Crystal record: Sr4BiBr5 (C2/m)

The starting structure is a calculated one from the Alexandria database (agm006064124).

Our DFT code relaxed the cell in HSE06, with our DFT code's soft PAW datasets, plane waves to 420 eV, Gaussian smearing of 0.02 eV. That geometry also served for the hybrid HISS+SOC (our DFT code). A copy was also relaxed with r2SCAN (our DFT code).

Computing times, on virtual CPUs of a shared AMD EPYC server
Method | k-points | One run
HSE06 (our DFT code) | 5×3×5 | 87 s on 4 CPUs
HSE06 (VASP) | 3×2×3 | not given
r2SCAN (our DFT code) | 5×3×5 | 1.7 min on 1 CPU
r2SCAN+D4 (VASP) | 5×3×5 | not given
r2SCAN+D4 (our DFT code) | 5×3×5 | 46 s on 1 CPU
MGGAC (VASP) | 5×3×5 | not given
HISS+SOC (our DFT code) | 3×2×3 | 3.5 min on 4 CPUs
One run is the wall time to compute the 10-atom cell from scratch, at fixed geometry with those k-points, plus any analysis of its bands, orbitals and charges, which differs between methods. Semilocal runs correct the energies, forces and stresses of HSE06 (VASP) and HISS+SOC (our DFT code) for a coarse k-mesh, and a single run's time leaves them out.

The formation energy's elemental references include the Br2 molecule. HISS is a doubly range-separated hybrid on PBE, with exact exchange only at middle range.

The crystal is monoclinic (C2/m). Its primitive cell in POSCAR format:
Sr4BiBr5
1.0
0 4.6747 0
-2.6961 0 8.6832
9.862 -2.3373 -0.0142
Br Sr Bi
5 4 1
Direct
0 0.5 0
0.3305 0.1167 0.6611
0.6695 0.8833 0.3389
0.3313 0.6577 0.6626
0.6687 0.3423 0.3374
0.1728 0.1265 0.3456
0.8272 0.8735 0.6544
0.4978 0.749 0.9957
0.5022 0.251 0.0043
0 0 0

Property | Method and value
Band gap (eV) | HSE06 gives 1.92, r2SCAN gives 1.64, HISS+SOC gives 1.83
Formation energy (eV/atom) | HSE06 gives −2.045, r2SCAN gives −2.179
Volume per atom (Å³) | HSE06 gives 40.01, r2SCAN gives 39.16
Harmonic-mean electron mass (m_e) | r2SCAN gives 0.371, HISS+SOC gives 0.305
Harmonic-mean hole mass (m_e) | r2SCAN gives 0.54, HISS+SOC gives 0.51

In HSE06 the gap is direct; the valence edge is mainly Bi p; the conduction edge is mainly Br s and Sr s. MGGAC in the program VASP disagrees on the harmonic-mean electron mass, giving 0.490 m_e. LDA in the program GPAW disagrees on the band gap, giving 1.03 eV.

At 0 K, PBEsol in our DFT code finds no imaginary vibration at the zone centre.